Computed properties of Hg3SSe2 (P31m)

This crystal was built from Zn3SSe2 (P31m; itself made from ZnSe by substitution) by replacing Zn by Hg.

How was it computed?
The geometry is from r2SCAN (500 eV cutoff) under symmetry constraints. Values from the hybrid HSE06, PBEsol and the machine-learned potential PET-MAD-S 1.6 follow a separate relaxation.

Computing times, on virtual CPUs of a shared AMD EPYC server
Method | k-points | One run
r2SCAN | 5×5×4 | 1.9 min on 1 CPU
PBEsol | 5×5×4 | 57 s on 1 CPU
HSE06 | 3×3×3 | 1.9 min on 2 CPUs
PET-MAD-S 1.6 | n/a | under 1 s on 1 CPU
One run is the wall time to compute the 12-atom cell from scratch, at fixed geometry with those k-points, plus any analysis of its bands, orbitals and charges, which differs between methods. Semilocal runs correct the energies, forces and stresses of HSE06 for a coarse k-mesh, and a single run's time leaves them out.

The formation energy's elemental references include the S8 molecule.

Where are the atoms?
The crystal is trigonal, P31m (No. 157), with a = 7.465 Å, c = 7.053 Å. Its sites are S 2b (1/3, 2/3, 0.378); Hg 2b (1/3, 2/3, 0.014), 3c (0, 0.6573, 0.493), 1a (0, 0, 0.994); Se 3c (0, 0.6627, 0.873), 1a (0, 0, 0.375).

What does the calculation predict?
Property | r2SCAN | HSE06 | PBEsol | PET-MAD-S 1.6
Formation energy (eV/atom) | −0.239 | −0.286 | −0.198 | −0.243
Volume per atom (Å³) | 28.36 | 28.29 | 27.65 | 28.55
Bulk modulus (GPa) | n/a | n/a | 54 | 49
Shear modulus (GPa) | n/a | n/a | 14 | 13
Debye temperature from elasticity (K) | n/a | n/a | 150 | 143
Highest TO phonon at Γ (cm⁻¹) | 253 | n/a | 257 | 247

It has no band gap in r2SCAN. It has none in HSE06 either. The force field Stillinger-Weber disagrees on the highest TO phonon at Γ, giving 336 cm⁻¹.

What is known of its stability?
At 0 K, r2SCAN finds no imaginary vibration at the zone centre.